Relaxed structures: In

Superlattices of In and Sn were built with (001) interfaces. Each has n planes of In and then n of Sn, and n was varied. Each stands free: its atoms and lattice relaxed, so the two kinds of layer share one in-plane lattice. The two pure crystals are given unstrained, in the same structure.

InSn (P4/mmm), 1 + 1 superlattice, unstable to distortion according to a learned potential, relaxed in PBE (VASP):
{"group": "P4/mmm", "cell": {"a": 3.517, "c": 4.483}, "sites": [["In", "1d", 0.5, 0.5, 0.5], ["Sn", "1a", 0, 0, 0]]}

InSn (P4/nmm), 2 + 2 superlattice, relaxed in PBE (VASP):
{"group": "P4/nmm", "origin": 2, "cell": {"a": 3.271, "c": 10.499}, "sites": [["In", "2c", 0.25, 0.25, 0.6294], ["Sn", "2c", 0.25, 0.25, 0.1213]]}

InSn (P4/mmm), 3 + 3 superlattice, relaxed in PBE (VASP):
{"group": "P4/mmm", "cell": {"a": 3.36, "c": 14.833}, "sites": [["In", "1b", 0, 0, 0.5], ["In", "2h", 0.5, 0.5, 0.331], ["Sn", "1c", 0.5, 0.5, 0], ["Sn", "2g", 0, 0, 0.1636]]}

Sn (I4/mmm), relaxed in PBE (VASP):
{"group": "I4/mmm", "cell": {"a": 3.555, "c": 4.419}, "sites": [["Sn", "2a", 0, 0, 0]]}
